Relaxed structures: Sc4In3N7

One point defect at a time was put into Sc4In3N7: N vacancy (site 1 of 7); In-on-Sc antisite (site 2 of 4); H interstitial. The perfect cell has 28 atoms. Its lattice was held, and the atoms relaxed.

A neutral N vacancy (site 1 of 7) in Sc4In3N7 (Imm2), 28-atom cell, relaxed in r2SCAN:
27
Lattice="-3.2369 4.5838 0 -3.2369 -4.5838 0 -1.6185 -2.2919 11.2567" pbc="T T T"
N -3.237 -2.292 0.005
N -3.237 2.292 0.025
Sc -4.784 -2.292 1.518
Sc -1.69 -2.292 1.518
N -4.855 0 1.552
N -1.618 0 1.553
N -3.237 -2.292 3.165
In -6.474 -0.059 3.185
In -3.237 0.059 3.185
In -4.842 -2.292 4.833
In -1.632 -2.292 4.833
N -4.855 0 4.856
N -1.618 0 4.856
N -6.474 -2.292 6.428
N -3.237 -2.292 6.44
Sc -3.237 -4.578 6.475
Sc -3.237 -0.006 6.475
N -4.855 -4.584 8.04
N -4.855 0 8.042
In -4.855 -2.293 8.091
In -1.619 -2.291 8.091
N -6.474 -2.292 9.723
N -3.237 -2.292 9.723
Sc -6.473 0 9.664
Sc -3.238 0 9.664
Sc -4.854 -2.264 11.254
Sc -4.857 2.264 11.254

A neutral N vacancy (site 1 of 7) in Sc4In3N7 (Imm2), 28-atom cell, relaxed in PBEsol:
27
Lattice="-3.2232 4.5652 0 -3.2232 -4.5652 0 -1.6116 -2.2826 11.1999" pbc="T T T"
N -3.223 -2.283 0.004
N -3.223 2.283 0.025
Sc -4.76 -2.282 1.505
Sc -1.686 -2.283 1.505
N -4.835 0 1.536
N -1.612 0 1.537
N -3.223 -2.283 3.138
In -6.446 -0.064 3.166
In -3.223 0.064 3.166
In -4.822 -2.283 4.803
In -1.624 -2.283 4.803
N -4.835 0 4.834
N -1.612 0 4.834
Sc -3.223 -4.557 6.449
N -6.446 -2.283 6.396
N -3.223 -2.283 6.409
Sc -3.223 -0.008 6.449
N -4.835 -4.565 8
N -4.835 0 8.002
In -4.835 -2.284 8.055
In -1.612 -2.282 8.055
Sc -6.446 0 9.618
Sc -3.224 0 9.618
N -6.446 -2.283 9.687
N -3.223 -2.283 9.687
Sc -4.834 -2.253 11.195
Sc -4.835 2.253 11.195

A neutral In-on-Sc antisite (site 2 of 4) in Sc4In3N7 (Imm2), 28-atom cell, relaxed in r2SCAN:
28
Lattice="-3.2369 4.5838 0 -3.2369 -4.5838 0 -1.6185 -2.2919 11.2567" pbc="T T T"
Sc -3.237 0 0.002
Sc 0 0 -0.001
N -4.855 0.001 1.522
N -1.619 -0.001 1.522
Sc -4.855 -2.292 1.581
Sc -1.618 -2.292 1.581
N -3.237 -2.29 3.147
N -3.237 2.29 3.147
In -3.237 -4.584 3.158
In -3.237 0 3.175
In -4.855 -2.292 4.805
In -1.618 -2.292 4.805
N -4.87 0 4.826
N -1.604 0 4.826
Sc -3.237 -4.584 6.443
N -6.474 -2.27 6.449
N -3.237 -2.313 6.449
In -3.237 0 6.464
N -4.818 -4.584 8.092
In -4.855 -2.292 8.096
In -1.618 -2.292 8.095
N -4.893 0 8.092
Sc -3.237 -4.584 9.668
N -6.474 -2.302 9.734
N -3.237 -2.282 9.734
Sc -3.237 0 9.673
N -4.857 -4.584 11.255
N -4.853 0 11.255

A neutral In-on-Sc antisite (site 2 of 4) in Sc4In3N7 (Imm2), 28-atom cell, relaxed in PBEsol:
28
Lattice="-3.2232 4.5652 0 -3.2232 -4.5652 0 -1.6116 -2.2826 11.1999" pbc="T T T"
Sc -3.223 0 0.002
Sc 0 0 -0.001
N -4.834 0.001 1.501
N -1.612 -0.001 1.501
Sc -4.835 -2.283 1.569
Sc -1.612 -2.283 1.568
In -3.223 -4.565 3.132
N -3.223 -2.281 3.121
N -3.223 2.281 3.121
In -3.223 0 3.154
In -4.835 -2.283 4.777
In -1.612 -2.283 4.776
N -4.852 0 4.801
N -1.594 0 4.801
Sc -3.223 -4.565 6.413
N -6.446 -2.258 6.42
N -3.223 -2.307 6.42
In -3.223 0 6.438
N -4.792 -4.565 8.059
In -4.835 -2.283 8.064
In -1.612 -2.283 8.063
N -4.878 0 8.059
Sc -3.223 -4.565 9.623
Sc -3.223 0 9.627
N -6.446 -2.294 9.697
N -3.223 -2.271 9.697
N -4.837 -4.566 11.198
N -4.832 0 11.198

A neutral H interstitial in Sc4In3N7 (Imm2), 28-atom cell, spin-polarized, relaxed in r2SCAN:
29
Lattice="-3.2369 4.5838 0 -3.2369 -4.5838 0 -1.6185 -2.2919 11.2567" pbc="T T T"
N -3.29 -2.246 0.005
N -3.289 2.326 0.005
Sc -4.928 -2.273 1.54
Sc -1.692 -2.231 1.534
N -4.965 0.04 1.483
N -1.683 0.04 1.541
In -3.414 0.041 2.955
In -3.299 -4.544 3.138
N -3.256 -2.232 3.189
N -3.257 2.312 3.188
H -2.466 0.032 4.726
In -4.835 -2.19 4.828
N -4.802 0.039 4.838
In -4.835 2.268 4.828
N -1.474 0.041 4.938
Sc -3.223 -4.545 6.543
N -6.449 -2.267 6.455
N -3.211 -2.237 6.455
Sc -3.285 0.041 6.636
N -4.864 -4.544 8.068
In -4.871 -2.266 8.092
In -1.634 -2.237 8.098
N -4.872 0.04 8.065
Sc -3.275 -4.543 9.687
N -6.514 -2.253 9.714
N -3.278 -2.251 9.717
Sc -3.272 0.039 9.711
Sc -4.914 -2.251 11.197
Sc -1.673 -2.253 11.228

A neutral H interstitial in Sc4In3N7 (Imm2), 28-atom cell, spin-polarized, relaxed in PBEsol:
29
Lattice="-3.2232 4.5652 0 -3.2232 -4.5652 0 -1.6116 -2.2826 11.1999" pbc="T T T"
N -3.276 -2.237 0.004
N -3.275 2.316 0.004
Sc -4.906 -2.263 1.527
Sc -1.684 -2.224 1.521
N -4.947 0.04 1.46
N -1.676 0.039 1.518
In -3.402 0.04 2.927
In -3.29 -4.526 3.12
N -3.243 -2.226 3.163
N -3.243 2.305 3.163
H -2.474 0.039 4.701
In -4.815 -2.183 4.802
N -4.765 0.04 4.82
In -4.815 2.262 4.802
N -1.469 0.039 4.926
N -6.419 -2.257 6.424
N -3.195 -2.23 6.425
Sc -3.209 -4.526 6.515
Sc -3.269 0.04 6.61
N -4.841 -4.526 8.033
N -4.851 0.04 8.032
In -4.849 -2.257 8.056
In -1.626 -2.23 8.061
Sc -3.26 -4.525 9.64
N -6.487 -2.244 9.675
N -3.264 -2.242 9.678
Sc -3.257 0.039 9.664
Sc -4.892 -2.242 11.14
Sc -1.667 -2.244 11.17
